Crystal record: Pt2TeSSe2 (C2/m)

This crystal was modelled from PtSSe (P2/m; itself made from PtSe2 by substitution) by replacing 50% of the S by Te in an ordered pattern.

The geometry is from r2SCAN+D3(BJ) (our DFT code, 500 eV cutoff) under symmetry constraints. Single-point runs followed with LDA (GPAW). Values from the hybrid HSE06+D3(BJ) (our DFT code) and rVV10 (our DFT code) follow a separate relaxation.

Computing times, on virtual CPUs of a shared AMD EPYC server
Method | k-points | One run
r2SCAN+D3(BJ) (our DFT code) | 6×6×6 | 1.7 min on 2 CPUs
rVV10 (our DFT code) | 6×6×6 | 2.4 min on 1 CPU
LDA (GPAW) | 6×6×6 | not given
r2SCAN (our DFT code) | 6×6×6 | 70 s on 2 CPUs
HSE06+D3(BJ) (our DFT code) | 6×6×6 | 92 s on 12 CPUs
One run is the wall time to compute the 12-atom cell from scratch, at fixed geometry with those k-points, plus any analysis of its bands, orbitals and charges, which differs between methods.

The formation energy's elemental references include the S8 molecule. HSE06+D3(BJ) (our DFT code): In tests on layered crystals, this functional made a layer's own lattice about 1% too small, and put the layers about 3% too close. HSE06+D3(BJ) tends to make a metal's bands too wide and its moments too large, so a GGA is often nearer to measurement. The density of states is a broadened average over interpolated bands, and can be 20% or more from the value at the Fermi level itself.

The crystal is monoclinic, C2/m (No. 12), with a = 10.951 Å, b = 7.464 Å, c = 8.428 Å, β = 129.7°. Its sites are Te 4i (0.6925, 0, 0.172); S 4i (0.2350, 0, 0.167); Se 8j (0.0334, 0.246, 0.331); Pt 4e (1/4, 1/4, 0), 2c (0, 0, 1/2), 2d (0, 1/2, 1/2).

At 0 K, r2SCAN+D3(BJ) finds no imaginary vibration at the zone centre.

Property | r2SCAN+D3(BJ) | HSE06+D3(BJ) | rVV10 | LDA
Formation energy (eV/atom) | −0.420 | −0.442 | −0.344 | n/a
Volume per atom (Å³) | 22.10 | 20.21 | 23.03 | n/a
Bulk modulus (GPa) | n/a | n/a | 47 | n/a
Density of states within 0.4 eV of E_F (states/eV per atom) | 0.24 | 0.20 | 0.31 | 0.29
Shear modulus (GPa) | n/a | n/a | 27 | n/a

It has no band gap in r2SCAN+D3(BJ), and the states at the Fermi level are mainly Pt d and Se p. It has none in HSE06+D3(BJ) either. BEEF-vdW in the program VASP disagrees on the volume per atom, giving 25.43 Å³.